ZnCdSi2P3As (P1)

ZnCdSi2P3As was derived from Zn2Si2P3As (C2) by replacing 50% of the Zn by Cd in an ordered pattern.

The DFT code relaxed the cell in r2SCAN, with the DFT code's soft PAW datasets, plane waves to 500 eV, Gaussian smearing of 0.02 eV. A copy was also relaxed with the hybrid HSE06 and PBEsol.

Computing times, on virtual CPUs of a shared AMD EPYC server
Method | k-points | One run
r2SCAN | 6×6×6 | 3.9 min on 1 CPU
PBEsol | 6×6×6 | 2 min on 1 CPU
r2SCAN+D4 | 6×6×6 | 1.9 min on 1 CPU
DD-RSH-CAM | 3×3×3 | 70 s on 1 CPU
HSE06 | 3×3×3 | 88 s on 1 CPU
One run is the wall time to compute the 8-atom cell from scratch, at fixed geometry with those k-points, plus any analysis of its bands, orbitals and charges, which differs between methods. One run of DD-RSH-CAM leaves out the run for its permittivity. Semilocal runs correct the energies, forces and stresses of HSE06 for a coarse k-mesh, and a single run's time leaves them out.

The formation energy's elemental references include orthorhombic P. The HSE06 k-mesh is coarse, which can put its gap about 0.05 eV off.

Property | Method and value
Band gap (eV) | r2SCAN gives 1.64, HSE06 gives 2.03, PBEsol gives 1.28
Formation energy (eV/atom) | r2SCAN gives −0.304, HSE06 gives −0.298, PBEsol gives −0.220
Volume per atom (Å³) | r2SCAN gives 20.68, HSE06 gives 20.79, PBEsol gives 20.41
Mean static permittivity | r2SCAN gives 12.1
Bulk modulus (GPa) | HSE06 gives 83, PBEsol gives 83
Harmonic-mean electron mass (m_e) | HSE06 gives 0.389

In r2SCAN the gap is direct.

At 0 K, r2SCAN finds no imaginary vibration at the zone centre. Its r2SCAN energy of mixing from Zn2Si2P3As and Cd2Si2P3As in the C2 structure is +13 meV/atom.

The crystal is triclinic (P1). Its primitive cell in POSCAR format:
ZnCdSi2P3As
1.0
5.9805 -2.7747 -0.0509
5.9886 2.7924 -0.053
-2.535 -0.0056 4.989
Si P Cd Zn As
2 3 1 1 1
Direct
0.6137 0.6403 0.3819
0.36 0.3863 0.618
0.2663 0.7224 0.4831
0.5061 0.0036 0.288
0.9836 0.5273 0.723
0.129 0.1291 0.8703
0.8714 0.8712 0.1296
0.7112 0.2786 0.006